Relaxed structures: GaAlSb2

Films of GaAlSb2 with (11-20) faces were cut to different thicknesses. Each has the bulk's composition, and bare surfaces. Indices refer to the conventional cell of the ordered crystal (R3m). On the cubic axes of the simpler crystal in which Al and Ga aren't told apart, (11-20) is of the type {110}. The in-plane lattice was held at the bulk's, and all atoms relaxed.

The (11-20) surface of GaAlSb2 (R3m), 6.5 Å film, relaxed in PBEsol (VASP):
12
Lattice="7.5189 0.0001 0 -2.51 7.0933 0 0 0 17.3443" pbc="T T F"
Sb 6.284 0.86 6.226
Sb 1.304 4.413 6.248
Al -1.042 3.4 6.979
Ga 1.445 6.952 6.955
Al 7.238 0.205 8.672
Sb 2.296 1.026 8.672
Ga 2.249 3.713 8.672
Sb 4.797 4.592 8.672
Al -1.042 3.4 10.365
Ga 1.445 6.952 10.389
Sb 6.284 0.86 11.118
Sb 1.304 4.413 11.097

The (11-20) surface of GaAlSb2 (R3m), 10.9 Å film, relaxed in PBEsol (VASP):
20
Lattice="7.5189 0.0001 0 -2.51 7.0933 0 0 0 21.6885" pbc="T T F"
Sb 6.321 0.83 6.212
Sb 1.345 4.388 6.26
Ga 1.533 6.897 7.037
Al -0.954 3.33 7.057
Al 7.367 0.11 8.578
Ga 2.37 3.635 8.611
Sb 2.382 0.975 8.692
Sb 4.872 4.53 8.677
Ga 3.666 0.062 10.844
Sb 6.178 0.948 10.844
Al 6.153 3.627 10.844
Sb 1.174 4.492 10.844
Sb 2.382 0.975 12.996
Sb 4.872 4.53 13.012
Al 7.367 0.11 13.111
Ga 2.37 3.635 13.078
Al -0.954 3.33 14.632
Ga 1.533 6.897 14.652
Sb 1.345 4.388 15.429
Sb 6.321 0.83 15.477

The (11-20) surface of GaAlSb2 (R3m), 13.0 Å film, relaxed in PBEsol (VASP):
24
Lattice="7.5189 0.0001 0 -2.51 7.0933 0 0 0 23.8606" pbc="T T F"
Sb 6.319 0.83 6.183
Sb 1.351 4.383 6.255
Ga 1.545 6.889 7.049
Al -0.94 3.317 7.074
Al 7.392 0.091 8.527
Ga 2.398 3.616 8.588
Sb 2.401 0.96 8.723
Sb 4.897 4.515 8.72
Sb 6.184 0.942 10.77
Sb 1.185 4.486 10.803
Ga 3.683 0.051 10.889
Al 6.173 3.613 10.9
Al 7.428 0.066 12.96
Ga 2.428 3.598 12.972
Sb 2.439 0.939 13.058
Sb 4.929 4.489 13.091
Sb 6.152 0.968 15.141
Sb 1.146 4.507 15.137
Ga 3.653 0.07 15.273
Al 6.137 3.638 15.334
Ga 2.8 3.343 16.812
Al -2.195 6.863 16.786
Sb 2.606 0.836 17.605
Sb 5.064 4.377 17.678
